Relaxed structures: Ba4SbTe2Cl

In Ba4SbTe2Cl, every Cl atom was replaced by F or I. Each began in the structure of Ba4SbTe2Cl, and the atoms and the lattice relaxed within its symmetry.

Ba4SbTe2Cl (I4/mmm), relaxed in r2SCAN (VASP):
{"group": "I4/mmm", "cell": {"a": 6.968, "c": 14.021}, "sites": [["Ba", "4c", 0, 0.5, 0], ["Ba", "4e", 0, 0, 0.2436], ["Cl", "2b", 0, 0, 0.5], ["Sb", "2a", 0, 0, 0], ["Te", "4d", 0, 0.5, 0.25]]}

Ba4SbTe2Cl (I4/mmm), relaxed in PBEsol (GPAW):
{"group": "I4/mmm", "cell": {"a": 6.868, "c": 13.789}, "sites": [["Ba", "4c", 0, 0.5, 0], ["Ba", "4e", 0, 0, 0.2455], ["Cl", "2b", 0, 0, 0.5], ["Sb", "2a", 0, 0, 0], ["Te", "4d", 0, 0.5, 0.25]]}

Ba4SbTe2Cl (I4/mmm), relaxed in SG4 (VASP):
{"group": "I4/mmm", "cell": {"a": 6.853, "c": 13.752}, "sites": [["Ba", "4c", 0, 0.5, 0], ["Ba", "4e", 0, 0, 0.2462], ["Cl", "2b", 0, 0, 0.5], ["Sb", "2a", 0, 0, 0], ["Te", "4d", 0, 0.5, 0.25]]}

Ba4SbTe2Cl (I4/mmm), relaxed in vdW-DF-cx (SIESTA):
{"group": "I4/mmm", "cell": {"a": 6.879, "c": 13.796}, "sites": [["Ba", "4c", 0, 0.5, 0], ["Ba", "4e", 0, 0, 0.246], ["Cl", "2b", 0, 0, 0.5], ["Sb", "2a", 0, 0, 0], ["Te", "4d", 0, 0.5, 0.25]]}

Ba4SbTe2F (I4/mmm), unstable to distortion according to a learned potential, relaxed in PBEsol (GPAW):
{"group": "I4/mmm", "cell": {"a": 6.829, "c": 13.439}, "sites": [["Ba", "4c", 0, 0.5, 0], ["Ba", "4e", 0, 0, 0.2589], ["F", "2b", 0, 0, 0.5], ["Sb", "2a", 0, 0, 0], ["Te", "4d", 0, 0.5, 0.25]]}

Ba4SbTe2F (I4/mmm), unstable to distortion according to a learned potential, relaxed in HSE06 (VASP):
{"group": "I4/mmm", "cell": {"a": 6.906, "c": 13.663}, "sites": [["Ba", "4c", 0, 0.5, 0], ["Ba", "4e", 0, 0, 0.2543], ["F", "2b", 0, 0, 0.5], ["Sb", "2a", 0, 0, 0], ["Te", "4d", 0, 0.5, 0.25]]}

Ba4SbTe2I (I4/mmm), relaxed in PBEsol (GPAW):
{"group": "I4/mmm", "cell": {"a": 6.966, "c": 14.057}, "sites": [["Ba", "4c", 0, 0.5, 0], ["Ba", "4e", 0, 0, 0.2374], ["I", "2b", 0, 0, 0.5], ["Sb", "2a", 0, 0, 0], ["Te", "4d", 0, 0.5, 0.25]]}

Ba4SbTe2I (I4/mmm), relaxed in SG4 (VASP):
{"group": "I4/mmm", "cell": {"a": 6.945, "c": 14.013}, "sites": [["Ba", "4c", 0, 0.5, 0], ["Ba", "4e", 0, 0, 0.238], ["I", "2b", 0, 0, 0.5], ["Sb", "2a", 0, 0, 0], ["Te", "4d", 0, 0.5, 0.25]]}

Ba4SbTe2I (I4/mmm), relaxed in vdW-DF-cx (SIESTA):
{"group": "I4/mmm", "cell": {"a": 6.975, "c": 14.058}, "sites": [["Ba", "4c", 0, 0.5, 0], ["Ba", "4e", 0, 0, 0.2373], ["I", "2b", 0, 0, 0.5], ["Sb", "2a", 0, 0, 0], ["Te", "4d", 0, 0.5, 0.25]]}
